Relaxed structures: Ti2GeN

In Ti2GeN, every Ge atom was replaced by Si or Sn. Each began in the structure of Ti2GeN, and the atoms and the lattice relaxed within its symmetry.

Ti2GeN (R-3m), relaxed in rVV10 (VASP):
{"group": "R-3m", "cell": {"a": 3.069, "c": 19.793}, "sites": [["Ge", "3a", 0, 0, 0], ["N", "3b", 0, 0, 0.5], ["Ti", "6c", 0, 0, 0.2243]]}

Ti2GeN (R-3m), relaxed in LAK (VASP):
{"group": "R-3m", "cell": {"a": 3.059, "c": 19.72}, "sites": [["Ge", "3a", 0, 0, 0], ["N", "3b", 0, 0, 0.5], ["Ti", "6c", 0, 0, 0.225]]}

Ti2GeN (R-3m), relaxed in MS-PBEl (VASP):
{"group": "R-3m", "cell": {"a": 3.032, "c": 19.675}, "sites": [["Ge", "3a", 0, 0, 0], ["N", "3b", 0, 0, 0.5], ["Ti", "6c", 0, 0, 0.2248]]}

Ti2GeN (R-3m), relaxed in HISS (our DFT code):
{"group": "R-3m", "cell": {"a": 2.996, "c": 19.522}, "sites": [["Ge", "3a", 0, 0, 0], ["N", "3b", 0, 0, 0.5], ["Ti", "6c", 0, 0, 0.2239]]}

Ti2GeN (R-3m), relaxed in LDA (CP2K):
{"group": "R-3m", "cell": {"a": 2.984, "c": 19.267}, "sites": [["Ge", "3a", 0, 0, 0], ["N", "3b", 0, 0, 0.5], ["Ti", "6c", 0, 0, 0.2245]]}

Ti2SiN (R-3m), unstable to distortion according to a learned potential, relaxed in rVV10 (VASP):
{"group": "R-3m", "cell": {"a": 3.012, "c": 19.621}, "sites": [["N", "3b", 0, 0, 0.5], ["Si", "3a", 0, 0, 0], ["Ti", "6c", 0, 0, 0.2264]]}

Ti2SiN (R-3m), unstable to distortion according to a learned potential, relaxed in LAK (VASP):
{"group": "R-3m", "cell": {"a": 3.008, "c": 19.588}, "sites": [["N", "3b", 0, 0, 0.5], ["Si", "3a", 0, 0, 0], ["Ti", "6c", 0, 0, 0.2269]]}

Ti2SiN (R-3m), unstable to distortion according to a learned potential, relaxed in MS-PBEl (VASP):
{"group": "R-3m", "cell": {"a": 2.988, "c": 19.6}, "sites": [["N", "3b", 0, 0, 0.5], ["Si", "3a", 0, 0, 0], ["Ti", "6c", 0, 0, 0.2263]]}

Ti2SiN (R-3m), unstable to distortion according to a learned potential, relaxed in LDA (CP2K):
{"group": "R-3m", "cell": {"a": 2.937, "c": 19.274}, "sites": [["N", "3b", 0, 0, 0.5], ["Si", "3a", 0, 0, 0], ["Ti", "6c", 0, 0, 0.2258]]}

Ti2SnN (R-3m), relaxed in PBEsol (our DFT code):
{"group": "R-3m", "cell": {"a": 3.142, "c": 20.125}, "sites": [["N", "3b", 0, 0, 0.5], ["Sn", "3a", 0, 0, 0], ["Ti", "6c", 0, 0, 0.2173]]}

Ti2SnN (R-3m), relaxed in rVV10 (VASP):
{"group": "R-3m", "cell": {"a": 3.211, "c": 20.414}, "sites": [["N", "3b", 0, 0, 0.5], ["Sn", "3a", 0, 0, 0], ["Ti", "6c", 0, 0, 0.2171]]}

Ti2SnN (R-3m), relaxed in LAK (VASP):
{"group": "R-3m", "cell": {"a": 3.207, "c": 20.476}, "sites": [["N", "3b", 0, 0, 0.5], ["Sn", "3a", 0, 0, 0], ["Ti", "6c", 0, 0, 0.2171]]}

Ti2SnN (R-3m), relaxed in MS-PBEl (VASP):
{"group": "R-3m", "cell": {"a": 3.171, "c": 20.286}, "sites": [["N", "3b", 0, 0, 0.5], ["Sn", "3a", 0, 0, 0], ["Ti", "6c", 0, 0, 0.2179]]}

Ti2SnN (R-3m), relaxed in HISS (our DFT code):
{"group": "R-3m", "cell": {"a": 3.151, "c": 20.056}, "sites": [["N", "3b", 0, 0, 0.5], ["Sn", "3a", 0, 0, 0], ["Ti", "6c", 0, 0, 0.2163]]}

Ti2SnN (R-3m), relaxed in HSE06 (our DFT code):
{"group": "R-3m", "cell": {"a": 3.162, "c": 20.128}, "sites": [["N", "3b", 0, 0, 0.5], ["Sn", "3a", 0, 0, 0], ["Ti", "6c", 0, 0, 0.2163]]}

Ti2SnN (R-3m), relaxed in LDA (CP2K):
{"group": "R-3m", "cell": {"a": 3.119, "c": 19.897}, "sites": [["N", "3b", 0, 0, 0.5], ["Sn", "3a", 0, 0, 0], ["Ti", "6c", 0, 0, 0.2174]]}

Ti2SnN (R-3m), held on the lattice of Ti2GeN, relaxed in r2SCAN (our DFT code):
{"group": "R-3m", "cell": {"a": 3.032, "c": 19.52}, "sites": [["N", "3b", 0, 0, 0.5], ["Sn", "3a", 0, 0, 0], ["Ti", "6c", 0, 0, 0.2209]]}

Ti2SnN (R-3m), held on the lattice of Ti2GeN, relaxed in PBEsol (our DFT code):
{"group": "R-3m", "cell": {"a": 3.004, "c": 19.476}, "sites": [["N", "3b", 0, 0, 0.5], ["Sn", "3a", 0, 0, 0], ["Ti", "6c", 0, 0, 0.2211]]}

Ti2SnN (R-3m), held on the lattice of Ti2GeN, relaxed in rVV10 (VASP):
{"group": "R-3m", "cell": {"a": 3.068, "c": 19.796}, "sites": [["N", "3b", 0, 0, 0.5], ["Sn", "3a", 0, 0, 0], ["Ti", "6c", 0, 0, 0.2209]]}

Ti2SnN (R-3m), held on the lattice of Ti2GeN, relaxed in LAK (VASP):
{"group": "R-3m", "cell": {"a": 3.059, "c": 19.719}, "sites": [["N", "3b", 0, 0, 0.5], ["Sn", "3a", 0, 0, 0], ["Ti", "6c", 0, 0, 0.2215]]}

Ti2SnN (R-3m), held on the lattice of Ti2GeN, relaxed in MS-PBEl (VASP):
{"group": "R-3m", "cell": {"a": 3.033, "c": 19.674}, "sites": [["N", "3b", 0, 0, 0.5], ["Sn", "3a", 0, 0, 0], ["Ti", "6c", 0, 0, 0.2218]]}

Ti2SnN (R-3m), held on the lattice of Ti2GeN, relaxed in HSE06 (our DFT code):
{"group": "R-3m", "cell": {"a": 3.008, "c": 19.602}, "sites": [["N", "3b", 0, 0, 0.5], ["Sn", "3a", 0, 0, 0], ["Ti", "6c", 0, 0, 0.2212]]}

Ti2SnN (R-3m), held on the lattice of Ti2GeN, relaxed in LDA (CP2K):
{"group": "R-3m", "cell": {"a": 2.984, "c": 19.266}, "sites": [["N", "3b", 0, 0, 0.5], ["Sn", "3a", 0, 0, 0], ["Ti", "6c", 0, 0, 0.221]]}
